Relaxed structures: In2GaAlTe4

Films of In2GaAlTe4 with (100) faces were cut to different thicknesses. Each has the bulk's composition, and bare surfaces. The in-plane lattice was held at the bulk's, and all atoms relaxed.

In2GaAlTe4 (I-42m), relaxed in HSE06:
{"group": "I-42m", "cell": {"a": 8.538, "c": 6.772}, "sites": [["Al", "2b", 0, 0, 0.5], ["Ga", "2a", 0, 0, 0], ["In", "4c", 0, 0.5, 0], ["Te", "8i", 0.1682, 0.1682, 0.2512]]}

The (100) surface of In2GaAlTe4 (I-42m), 4.1 Å film, relaxed in HSE06:
8
Lattice="8.5383 0 0 0 6.7718 0 0 0 15.9131" pbc="T T F"
Te 5.743 1.684 6.553
Te 2.795 5.088 6.553
In 0 0 7.957
Al 4.269 0 7.957
In 0 3.386 7.957
Ga 4.269 3.386 7.957
Te 2.795 1.684 9.361
Te 5.743 5.088 9.361

The (100) surface of In2GaAlTe4 (I-42m), 4.1 Å film, relaxed in PBEsol:
8
Lattice="8.2919 0 0 0 6.6759 0 0 0 15.9131" pbc="T T F"
Te 5.616 1.664 6.522
Te 2.676 5.012 6.522
In 0 0 7.957
Al 4.146 0 7.957
In 0 3.338 7.957
Ga 4.146 3.338 7.957
Te 2.676 1.664 9.391
Te 5.616 5.012 9.391

The (100) surface of In2GaAlTe4 (I-42m), 4.1 Å film, relaxed in r2SCAN:
8
Lattice="8.5762 0 0 0 6.7697 0 0 0 15.9131" pbc="T T F"
Te 5.773 1.687 6.553
Te 2.804 5.083 6.553
In 0 0 7.957
Al 4.288 0 7.957
In 0 3.385 7.957
Ga 4.288 3.385 7.957
Te 2.804 1.687 9.36
Te 5.773 5.083 9.36

The (100) surface of In2GaAlTe4 (I-42m), 8.3 Å film, relaxed in HSE06:
16
Lattice="8.5383 0 0 0 6.7718 0 0 0 20.0589" pbc="T T F"
Te 5.732 1.68 6.466
Te 2.806 5.092 6.466
Al 4.269 0 7.822
Ga 4.269 3.386 7.796
In 0 0 8.148
In 0 3.386 8.149
Te 2.862 1.689 9.344
Te 5.676 5.083 9.344
Te 7.131 1.697 10.715
Te 1.407 5.075 10.715
In 4.269 0 11.91
In 4.269 3.386 11.911
Al 0 3.386 12.237
Ga 0 0 12.263
Te 1.463 1.706 13.593
Te 7.076 5.066 13.593

The (100) surface of In2GaAlTe4 (I-42m), 8.3 Å film, relaxed in PBEsol:
16
Lattice="8.2919 0 0 0 6.6759 0 0 0 20.0589" pbc="T T F"
Te 5.616 1.658 6.518
Te 2.676 5.018 6.518
Al 4.146 0 7.906
Ga 4.146 3.338 7.882
In 0 0 8.112
In 0 3.338 8.113
Te 2.722 1.673 9.434
Te 5.57 5.003 9.434
Te 6.868 1.665 10.624
Te 1.424 5.011 10.624
In 4.146 0 11.946
In 4.146 3.338 11.947
Ga 0 0 12.177
Al 0 3.338 12.153
Te 1.47 1.68 13.541
Te 6.822 4.996 13.541

The (100) surface of In2GaAlTe4 (I-42m), 8.3 Å film, relaxed in r2SCAN:
16
Lattice="8.5762 0 0 0 6.7697 0 0 0 20.0589" pbc="T T F"
Te 5.759 1.685 6.452
Te 2.817 5.085 6.452
Al 4.288 0 7.801
Ga 4.288 3.385 7.781
In 0 0 8.168
In 0 3.385 8.167
Te 2.881 1.69 9.336
Te 5.695 5.08 9.336
Te 7.17 1.695 10.722
Te 1.407 5.074 10.722
In 4.288 0 11.891
In 4.288 3.385 11.891
Ga 0 0 12.278
Al 0 3.385 12.258
Te 1.471 1.7 13.607
Te 7.105 5.069 13.607

The (100) surface of In2GaAlTe4 (I-42m), 12.4 Å film, relaxed in HSE06:
24
Lattice="8.5383 0 0 0 6.7718 0 0 0 24.2046" pbc="T T F"
Te 5.719 1.681 6.44
Te 2.819 5.091 6.44
Al 4.269 0 7.817
Ga 4.269 3.386 7.796
In 0 0 8.027
In 0 3.386 8.033
Te 2.838 1.688 9.306
Te 5.7 5.084 9.306
Te 7.11 1.701 10.653
Te 1.428 5.071 10.653
Ga 0 0 12.102
In 4.269 0 12.102
Al 0 3.386 12.102
In 4.269 3.386 12.102
Te 1.428 1.701 13.552
Te 7.11 5.071 13.552
Te 5.7 1.688 14.899
Te 2.838 5.084 14.899
In 0 0 16.178
In 0 3.386 16.172
Al 4.269 0 16.388
Ga 4.269 3.386 16.408
Te 2.819 1.681 17.764
Te 5.719 5.091 17.764

The (100) surface of In2GaAlTe4 (I-42m), 12.4 Å film, relaxed in PBEsol:
24
Lattice="8.2919 0 0 0 6.6759 0 0 0 24.2046" pbc="T T F"
Te 5.6 1.66 6.529
Te 2.692 5.016 6.529
Al 4.146 0 7.932
Ga 4.146 3.338 7.913
In 0 0 8.084
In 0 3.338 8.088
Te 2.698 1.669 9.433
Te 5.594 5.006 9.433
Te 6.851 1.673 10.626
Te 1.441 5.003 10.626
Ga 0 0 12.102
In 4.146 0 12.102
Al 0 3.338 12.102
In 4.146 3.338 12.102
Te 1.441 1.673 13.578
Te 6.851 5.003 13.578
Te 5.594 1.669 14.771
Te 2.698 5.006 14.771
In 0 0 16.12
In 0 3.338 16.117
Al 4.146 0 16.273
Ga 4.146 3.338 16.291
Te 2.692 1.66 17.675
Te 5.6 5.016 17.675

The (100) surface of In2GaAlTe4 (I-42m), 12.4 Å film, relaxed in r2SCAN:
24
Lattice="8.5762 0 0 0 6.7697 0 0 0 24.2046" pbc="T T F"
Te 5.746 1.686 6.42
Te 2.831 5.084 6.42
Al 4.288 0 7.791
Ga 4.288 3.385 7.778
In 0 0 8.027
In 0 3.385 8.031
Te 2.856 1.689 9.29
Te 5.72 5.081 9.29
Te 7.146 1.698 10.647
Te 1.43 5.072 10.647
Ga 0 0 12.102
In 4.288 0 12.102
Al 0 3.385 12.102
In 4.288 3.385 12.102
Te 1.43 1.698 13.557
Te 7.146 5.072 13.557
Te 5.72 1.689 14.914
Te 2.856 5.081 14.914
In 0 0 16.178
In 0 3.385 16.173
Al 4.288 0 16.413
Ga 4.288 3.385 16.427
Te 2.831 1.686 17.785
Te 5.746 5.084 17.785

The (100) surface of In2GaAlTe4 (I-42m), 16.6 Å film, relaxed in HSE06:
32
Lattice="8.5383 0 0 0 6.7718 0 0 0 28.3504" pbc="T T F"
Te 5.731 1.664 6.277
Te 2.807 5.108 6.277
Ga 4.269 3.386 7.594
Al 4.269 0 7.663
In 0 0 7.936
In 0 3.386 7.891
Te 2.844 1.703 9.135
Te 5.694 5.069 9.135
Te 7.124 1.672 10.548
Te 1.414 5.1 10.548
In 4.269 3.386 11.629
Al 0 3.386 11.969
Ga 0 0 12.069
In 4.269 0 12.278
Te 1.44 1.732 13.44
Te 7.098 5.04 13.44
Te 5.709 1.654 14.91
Te 2.829 5.118 14.91
In 0 3.386 16.072
Ga 4.269 3.386 16.281
Al 4.269 0 16.382
In 0 0 16.721
Te 2.855 1.714 17.802
Te 5.684 5.058 17.802
Te 7.113 1.683 19.215
Te 1.425 5.089 19.215
In 4.269 3.386 20.415
In 4.269 0 20.459
Al 0 3.386 20.687
Ga 0 0 20.757
Te 1.462 1.722 22.073
Te 7.076 5.05 22.073

The (100) surface of In2GaAlTe4 (I-42m), 16.6 Å film, relaxed in PBEsol:
32
Lattice="8.2919 0 0 0 6.6759 0 0 0 28.3504" pbc="T T F"
Te 5.607 1.658 6.529
Te 2.685 5.017 6.529
Al 4.146 0 7.928
Ga 4.146 3.338 7.906
In 0 0 8.095
In 0 3.338 8.097
Te 2.702 1.671 9.433
Te 5.59 5.005 9.433
Te 6.86 1.669 10.637
Te 1.432 5.007 10.637
Ga 0 0 12.129
In 4.146 0 12.082
Al 0 3.338 12.118
In 4.146 3.338 12.064
Te 1.465 1.677 13.567
Te 6.827 4.999 13.567
Te 5.611 1.661 14.784
Te 2.681 5.015 14.784
Al 4.146 0 16.233
Ga 4.146 3.338 16.221
In 0 0 16.287
In 0 3.338 16.268
Te 2.714 1.669 17.713
Te 5.578 5.007 17.713
Te 6.848 1.667 18.917
Te 1.444 5.009 18.917
In 4.146 0 20.253
In 4.146 3.338 20.256
Ga 0 0 20.444
Al 0 3.338 20.422
Te 1.461 1.679 21.821
Te 6.831 4.996 21.821

The (100) surface of In2GaAlTe4 (I-42m), 16.6 Å film, relaxed in r2SCAN:
32
Lattice="8.5762 0 0 0 6.7697 0 0 0 28.3504" pbc="T T F"
Te 5.76 1.665 6.239
Te 2.816 5.105 6.239
Ga 4.288 3.385 7.547
Al 4.288 0 7.624
In 0 0 7.932
In 0 3.385 7.863
Te 2.856 1.708 9.095
Te 5.72 5.061 9.095
Te 7.158 1.665 10.529
Te 1.418 5.105 10.529
In 4.288 3.385 11.539
Al 0 3.385 11.943
Ga 0 0 12.061
In 4.288 0 12.363
Te 1.442 1.734 13.43
Te 7.135 5.035 13.43
Te 5.73 1.65 14.921
Te 2.846 5.119 14.921
In 0 3.385 15.988
Ga 4.288 3.385 16.29
Al 4.288 0 16.407
In 0 0 16.811
Te 2.87 1.72 17.821
Te 5.706 5.049 17.821
Te 7.144 1.677 19.255
Te 1.432 5.093 19.255
In 4.288 3.385 20.418
In 4.288 0 20.487
Al 0 3.385 20.727
Ga 0 0 20.804
Te 1.472 1.72 22.111
Te 7.105 5.05 22.111
